FeCo2Al8 (Immm)

The starting structure is a calculated one from the Alexandria database (agm005951054).

How was it computed?
PBEsol: plane-wave DFT (VASP), gave the structure
MACE-MPA-0: machine-learned potential, relaxed for itself
r2SCAN: meta-GGA DFT (VASP), at the PBEsol geometry
TM: meta-GGA DFT (VASP), at the PBEsol geometry

Computing times, on virtual CPUs of a shared Intel Xeon server
Method | k-points | One run
PBEsol (VASP) | 9×9×9 | not given
r2SCAN (VASP) | 9×9×9 | not given
TM (VASP) | 9×9×9 | not given
MACE-MPA-0 | n/a | under 1 s on 1 CPU
PBEsol+DMFT (w2dynamics) | 10×10×10 | 13 min on 8 CPUs
One run is the wall time to compute the 11-atom cell from scratch, at fixed geometry with those k-points, plus any analysis of its bands, orbitals and charges, which differs between methods. DMFT's k-points and times are for primitive cells, which can have fewer atoms, and one run covers its bands and all the iterations of its loop.

TM is Tao and Mo's meta-GGA, which comes from an expansion of the density matrix. The density of states is a broadened average over interpolated bands, and can be 20% or more from the value at the Fermi level itself. Bulk FeCo2Al8 was computed with parallel spins. At its relaxed geometry under PBEsol, one antiparallel start ends about 25 meV per magnetic atom lower, so the moment, gap and stability given are not the ground state's.

Where are the atoms?
Orthorhombic, Immm (No. 71), with a = 3.949 Å, b = 7.088 Å, c = 10.592 Å
Al 4h (0, 0.180, 1/2), 4j (1/2, 0, 0.1379), 8l (0, 0.282, 0.1608)
Fe 2a (0, 0, 0)
Co 4i (0, 0, 0.2982)

What does the calculation predict?
Property | Method and value
Formation energy (eV/atom) | PBEsol gives −0.343, MACE-MPA-0 gives −0.344
Spin moment per atom (μB) | PBEsol gives 0.08, r2SCAN gives 0.11, TM gives 0.09
Volume per atom (Å³) | PBEsol gives 13.48, MACE-MPA-0 gives 13.36
Bulk modulus (GPa) | MACE-MPA-0 gives 127
Density of states within 0.4 eV of E_F (states/eV per atom) | PBEsol gives 0.33, r2SCAN gives 0.24, TM gives 0.28

It has no band gap in PBEsol. The force field EAM disagrees on the volume per atom, giving 15.74 Å³. Dynamical mean-field theory (PBEsol+DMFT in w2dynamics; U = 7.3 eV and J = 0.88 eV on Co d; U = 6.6 eV and J = 0.82 eV on Fe d) describes the paramagnet at 600 K. Such results depend on U and J. The paramagnet is a metal whose quasiparticles are damped, so its mass enhancement is rough. It has a mass enhancement of 1.6 and no large unscreened d moment.

What is known of its stability?
At 0 K, MACE-MPA-0 finds no imaginary vibration in a supercell of 22 atoms.